Relaxed structures: InGaN2

One point defect at a time was put into InGaN2: In-on-Ga antisite (site 1 of 4); Ga vacancy (site 2 of 4). The perfect cell has 48 atoms. Its lattice was held, and the atoms relaxed.

InGaN2 (P3m1), relaxed in LDA (VASP):
{"group": "P3m1", "cell": {"a": 3.324, "c": 21.846}, "sites": [["Ga", "1a", 0, 0, 0.1312], ["Ga", "1a", 0, 0, 0.3614], ["Ga", "1c", "2/3", "1/3", 0.0161], ["Ga", "1c", "2/3", "1/3", 0.2464], ["In", "1a", 0, 0, 0.6209], ["In", "1a", 0, 0, 0.8908], ["In", "1c", "2/3", "1/3", 0.486], ["In", "1c", "2/3", "1/3", 0.7558], ["N", "1a", 0, 0, 0.2196], ["N", "1a", 0, 0, 0.4488], ["N", "1a", 0, 0, 0.7181], ["N", "1a", 0, 0, 0.9895], ["N", "1c", "2/3", "1/3", 0.1045], ["N", "1c", "2/3", "1/3", 0.3347], ["N", "1c", "2/3", "1/3", 0.5832], ["N", "1c", "2/3", "1/3", 0.853]]}

A neutral In-on-Ga antisite (site 1 of 4) in InGaN2 (P3m1), 48-atom cell, relaxed in LDA (VASP):
{"group": "P31m", "cell": {"a": 5.758, "c": 21.846}, "sites": [["Ga", "1a", 0, 0, 0.6379], ["Ga", "2b", "1/3", "2/3", 0.6369], ["Ga", "2b", "1/3", "2/3", 0.8687], ["Ga", "3c", 0, 0.3355, 0.7516], ["Ga", "3c", 0, 0.3406, 0.9859], ["In", "1a", 0, 0, 0.1086], ["In", "1a", 0, 0, 0.3793], ["In", "1a", 0, 0, 0.8712], ["In", "2b", "1/3", "2/3", 0.1115], ["In", "2b", "1/3", "2/3", 0.379], ["In", "3c", 0, 0.3323, 0.2448], ["In", "3c", 0, 0.3328, 0.5133], ["N", "1a", 0, 0, 0.0093], ["N", "1a", 0, 0, 0.2825], ["N", "1a", 0, 0, 0.5506], ["N", "1a", 0, 0, 0.7743], ["N", "2b", "1/3", "2/3", 0.0135], ["N", "2b", "1/3", "2/3", 0.2819], ["N", "2b", "1/3", "2/3", 0.5498], ["N", "2b", "1/3", "2/3", 0.7799], ["N", "3c", 0, 0.3307, 0.1478], ["N", "3c", 0, 0.3336, 0.4163], ["N", "3c", 0, 0.3354, 0.6635], ["N", "3c", 0, 0.36, 0.8981]]}
